Computed properties of Pb2MnTe4 (R-3m)

This crystal was built from Ge2MnTe4 (R-3m) by replacing Ge by Pb.

We optimised the atoms and lattice with plane-wave r2SCAN+rVV10 in VASP, keeping the symmetry. For comparison we relaxed it with rev-vdW-DF2 (VASP).

Computing times, on virtual CPUs of a shared AMD EPYC server
Method | k-points | One run
r2SCAN+rVV10 (VASP) | 10×10×10 | not given
rev-vdW-DF2 (VASP) | 10×10×10 | not given
r2SCAN (VASP) | 10×10×10 | not given
v2-sregTM (VASP) | 10×10×10 | not given
PBEsol+DMFT (w2dynamics) | 10×10×10 | 16 min on 8 CPUs
One run is the wall time to compute the 7-atom cell from scratch, at fixed geometry with those k-points, plus any analysis of its bands, orbitals and charges, which differs between methods. DMFT's k-points and times are for primitive cells, which can have fewer atoms, and one run covers its bands and all the iterations of its loop.

r2SCAN+rVV10 tends to overstate a metal's moments. The formation energy's elemental references include antiferromagnetic fcc Mn. The density of states is a broadened average over interpolated bands, and can be 20% or more from the value at the Fermi level itself. The spins were started parallel, and another order may lie lower.

The crystal is trigonal (R-3m). Its primitive cell in JSON:
{"lattice_angstrom": [[2.1078, 3.6508, 0.0], [2.1078, -3.6508, 0.0], [-2.1078, 1.217, -14.4052]], "species": ["Mn", "Pb", "Pb", "Te", "Te", "Te", "Te"], "fractional": [[0.0, 0.0, 0.0], [0.7577, 0.5155, 0.2732], [0.2423, 0.4845, 0.7268], [0.8686, 0.7372, 0.6058], [0.1314, 0.2628, 0.3942], [0.6332, 0.2663, 0.8995], [0.3668, 0.7337, 0.1005]]}

Property | Method and value
Formation energy (eV/atom) | r2SCAN+rVV10 gives −0.358, rev-vdW-DF2 gives −0.178
Spin moment per atom (μB) | r2SCAN+rVV10 gives 0.51, rev-vdW-DF2 gives 0.49
Volume per atom (Å³) | r2SCAN+rVV10 gives 31.67, rev-vdW-DF2 gives 31.26
Density of states at E_F (states/eV per atom) | r2SCAN+rVV10 gives 0.47, rev-vdW-DF2 gives 0.49

It has no band gap in r2SCAN+rVV10, and the states at the Fermi level are mainly Te p. Dynamical mean-field theory (PBEsol+DMFT in w2dynamics; U = 6 eV and J = 0.76 eV on Mn d; a static U of 2 eV on Te p) describes the paramagnet at 600 K. Such results depend on U and J, and some true Mott insulators stay metals. The paramagnet is a bad metal, in which d electrons of Mn scatter too strongly to form quasiparticles, so it has no mass enhancement. It has unscreened d moments of up to 3.8 μB.